Relaxed structures: Au2SnS3

One point defect at a time was put into Au2SnS3: S vacancy (site 1 of 3); S-on-Au antisite (site 1 of 2); Au vacancy (site 2 of 2). The perfect cell has 36 atoms. Its lattice was held, and the atoms relaxed.

Au2SnS3 (Cc), relaxed in r2SCAN:
{"group": "Cc", "cell": {"a": 7.43, "b": 15.526, "c": 6.328, "beta": 91.27}, "sites": [["Au", "4a", 0.1094, 0.2723, 0.5952], ["Au", "4a", 0.1493, 0.2758, 0.1054], ["S", "4a", 0.1133, 0.3844, 0.3523], ["S", "4a", 0.1706, 0.1706, 0.8504], ["S", "4a", 0.4821, 0.4307, 0.8234], ["Sn", "4a", 0.4226, 0.4247, 0.4444]]}

A neutral S vacancy (site 1 of 3) in Au2SnS3 (Cc), 36-atom cell, relaxed in r2SCAN:
35
Lattice="8.5731 0 -4.8823 -2.3949 -7.7632 -6.861 -2.3949 7.7632 -6.861" pbc="T T T"
Sn 2.713 -0.932 -16.303
S -0.028 1.915 -14.1
S 2.948 -0.74 -13.863
Sn 2.023 1.274 -12.949
S 3.883 2.857 -12.939
Au -0.134 -3.659 -12.093
Sn 5.583 -6.935 -11.875
Au 3.301 -4.224 -11.699
Au 3.297 4.511 -11.458
S -0.326 5.082 -10.79
S 1.56 1.029 -10.571
S -0.789 -2.245 -10.397
S 3.422 -2.465 -10.206
S 2.781 6.175 -9.929
Sn 1.349 -1.245 -9.774
S 6.571 -1.743 -9.416
S 6.885 5.079 -9.326
Au -0.784 3.483 -9.2
Au -1.028 -3.912 -8.805
Au 3.025 -4.159 -8.67
Au 2.586 4.374 -8.484
S -2.211 6.55 -8.062
Au 6.196 -3.413 -7.822
S -1.326 1.837 -7.665
Au 6.495 3.478 -7.698
S 1.442 -1.045 -7.355
S -1.009 -5.473 -7.081
S 2.778 2.67 -6.963
Sn 0.83 1.204 -6.71
S 6.01 1.709 -6.228
Au -1.674 3.536 -6.128
Au -1.495 -3.633 -5.789
Au 1.972 -4.171 -5.673
S 0.78 1.097 -4.278
Sn 0.18 -1.147 -3.619

A neutral S vacancy (site 1 of 3) in Au2SnS3 (Cc), 36-atom cell, relaxed in PBE:
35
Lattice="8.9582 0 -4.9997 -2.5333 -7.8588 -7.08 -2.5333 7.8588 -7.08" pbc="T T T"
Sn 2.762 -0.968 -16.876
S 4.646 -2.655 -16.638
S -0.051 2.137 -14.494
S 2.958 -0.681 -14.412
Sn 2.014 1.308 -13.411
S 3.979 2.812 -13.259
Au -0.184 -3.82 -12.419
Sn 5.794 -6.979 -12.297
Au 3.511 -4.154 -11.992
Au 3.419 4.463 -11.752
S 1.323 0.974 -11.063
S -0.383 5.217 -11.068
S -0.785 -2.452 -10.661
S 3.534 -2.403 -10.471
S 2.944 6.106 -10.19
Sn 1.343 -1.286 -10.139
S 6.889 -1.98 -9.629
Au -0.844 3.625 -9.456
Au -0.985 -4.074 -9.013
Au 3.136 -4.074 -8.9
Au 2.77 4.353 -8.675
Au 6.544 -3.58 -7.962
S -1.371 2.022 -7.869
Au 6.787 3.627 -7.893
S 1.365 -1.015 -7.697
S -1.051 -5.635 -7.284
S 2.854 2.653 -7.121
Sn 0.807 1.246 -6.976
S 6.328 1.914 -6.356
Au -1.702 3.666 -6.262
Au -1.532 -3.82 -5.94
Au 2.135 -4.124 -5.756
S 0.658 1.06 -4.524
Sn 0.131 -1.203 -3.787
S 0.044 -1.195 -1.338

A neutral S-on-Au antisite (site 1 of 2) in Au2SnS3 (Cc), 36-atom cell, spin-polarized, relaxed in r2SCAN:
36
Lattice="8.5731 0 -4.8823 -2.3949 -7.7632 -6.861 -2.3949 7.7632 -6.861" pbc="T T T"
S 3.262 1.192 -16.515
Sn 2.669 -1.05 -15.839
S -0.13 1.925 -13.851
S 2.526 -0.994 -13.422
S 3.888 2.697 -12.98
Sn 1.926 1.257 -12.732
Sn 5.833 -6.498 -12.073
Au 3.466 -4.057 -11.61
S -0.66 -3.132 -11.638
Au 3.466 4.378 -11.461
S -3.932 -2.455 -11.284
S -0.329 5.209 -10.65
S 1.669 1.077 -10.347
S 3.372 -2.473 -9.955
S 2.923 6.103 -9.996
Sn 1.106 -1.339 -9.935
Au -1.041 -3.968 -9.523
S 6.468 -1.669 -9.193
Au -0.83 3.591 -9.086
Au 2.482 4.267 -8.639
Au 2.916 -4.151 -8.447
S -2.098 6.82 -7.916
Au 6.142 -3.444 -7.744
Au 6.709 3.649 -7.739
S -1.524 1.965 -7.591
S -0.94 -4.868 -7.412
S 0.998 -1.221 -7.401
S 2.583 2.47 -7.228
Sn 0.546 1.011 -6.734
S 6.159 1.935 -6.278
Au -1.745 3.688 -6.055
Au -1.556 -3.259 -5.899
Au 1.944 -4.111 -5.468
S 3.108 3.201 -5.361
S 0.601 1.119 -4.31
Sn 0.121 -1.102 -3.482

A neutral S-on-Au antisite (site 1 of 2) in Au2SnS3 (Cc), 36-atom cell, spin-polarized, relaxed in PBE:
36
Lattice="8.9582 0 -4.9997 -2.5333 -7.8588 -7.08 -2.5333 7.8588 -7.08" pbc="T T T"
S 3.234 1.133 -17.124
S 4.799 -2.47 -16.565
Sn 2.736 -1.109 -16.326
Au 4.442 -4.108 -14.974
S -0.097 2.144 -14.235
S 2.528 -0.932 -13.891
S 4.045 2.72 -13.311
Sn 1.985 1.349 -13.166
Sn 5.981 -6.625 -12.488
Au 3.6 -4.034 -11.861
S -0.634 -3.306 -11.789
Au 3.605 4.356 -11.736
S 1.66 1.122 -10.772
Sn 1.192 -1.326 -10.347
S 3.522 -2.422 -10.22
S 3.088 6.016 -10.194
Au -1.009 -4.208 -9.702
S 6.818 -1.93 -9.53
Au -0.852 3.818 -9.41
Au 2.677 4.244 -8.752
Au 3.064 -4.07 -8.669
Au 6.527 -3.594 -7.943
S -1.564 2.244 -7.87
S 0.765 -1.16 -7.814
S -0.985 -5.171 -7.611
S 2.642 2.45 -7.32
Sn 0.449 1.078 -7.024
S 6.418 2.109 -6.356
Au -1.752 3.855 -6.21
Au -1.562 -3.518 -6.112
Au 2.131 -4.016 -5.596
S 3.175 3.062 -5.398
S 0.315 1.135 -4.571
S 2.167 -2.429 -3.924
Sn 0.06 -1.136 -3.706
S 0.082 -0.99 -1.241

A neutral Au vacancy (site 2 of 2) in Au2SnS3 (Cc), 36-atom cell, spin-polarized, relaxed in r2SCAN:
35
Lattice="8.5731 0 -4.8823 -2.3949 -7.7632 -6.861 -2.3949 7.7632 -6.861" pbc="T T T"
S 3.336 1.186 -16.709
Sn 2.701 -1.062 -16.059
S -0.189 1.872 -13.956
S 2.566 -1.062 -13.621
Sn 1.863 1.113 -12.867
S 3.859 2.541 -12.939
Sn 5.824 -6.412 -12.29
Au -0.187 -3.749 -11.911
Au 3.282 -4.149 -11.696
Au 3.41 4.27 -11.49
S -3.953 -2.562 -11.386
S -0.281 5.128 -10.712
S 1.378 0.914 -10.488
S -0.774 -2.556 -10.073
S 2.914 6.046 -10.082
S 3.392 -2.542 -10.05
Sn 1.287 -1.364 -9.666
S 6.627 -1.949 -9.298
Au -0.799 3.517 -9.152
Au 2.915 -4.229 -8.542
Au 2.58 4.334 -8.533
S -0.968 -4.801 -7.864
Au 6.504 3.576 -7.855
Au 6.288 -3.656 -7.772
S -1.387 1.844 -7.658
S 1.416 -1.046 -7.255
S 2.682 2.724 -6.906
Sn 0.766 1.207 -6.698
S 6.009 1.887 -6.349
Au -1.69 3.596 -6.164
Au -1.372 -3.42 -6.11
Au 1.925 -4.179 -5.548
S 0.661 1.111 -4.267
Sn 0.196 -1.148 -3.555
S 0.209 -0.933 -1.138

A neutral Au vacancy (site 2 of 2) in Au2SnS3 (Cc), 36-atom cell, spin-polarized, relaxed in PBE:
35
Lattice="8.9582 0 -4.9997 -2.5333 -7.8588 -7.08 -2.5333 7.8588 -7.08" pbc="T T T"
S 3.342 1.121 -17.302
S 4.771 -2.57 -16.67
Sn 2.751 -1.132 -16.566
S -0.166 2.064 -14.315
S 2.549 -1.036 -14.111
Sn 1.915 1.166 -13.305
S 4.001 2.527 -13.3
Sn 5.992 -6.509 -12.683
Au -0.411 3.727 -12.708
Au -0.23 -3.86 -12.275
Au 3.468 -4.117 -11.957
Au 3.558 4.227 -11.799
S -0.33 5.286 -11.005
S 1.357 0.911 -10.917
S -0.762 -2.636 -10.435
S 3.485 -2.506 -10.298
S 3.078 5.939 -10.313
Sn 1.294 -1.372 -10.045
S 6.962 -2.157 -9.557
Au -0.822 3.678 -9.417
Au 3.022 -4.169 -8.748
Au 2.762 4.285 -8.7
S -1.103 -4.949 -8.092
Au 6.637 -3.8 -7.953
Au 6.794 3.686 -8.002
S -1.412 2.051 -7.875
S 1.307 -1.031 -7.601
S 2.762 2.681 -7.045
Sn 0.739 1.237 -6.949
S 6.288 2.047 -6.442
Au -1.475 -3.589 -6.303
Au -1.688 3.724 -6.285
S 0.527 1.079 -4.502
Sn 0.146 -1.199 -3.733
S 0.047 -0.947 -1.294
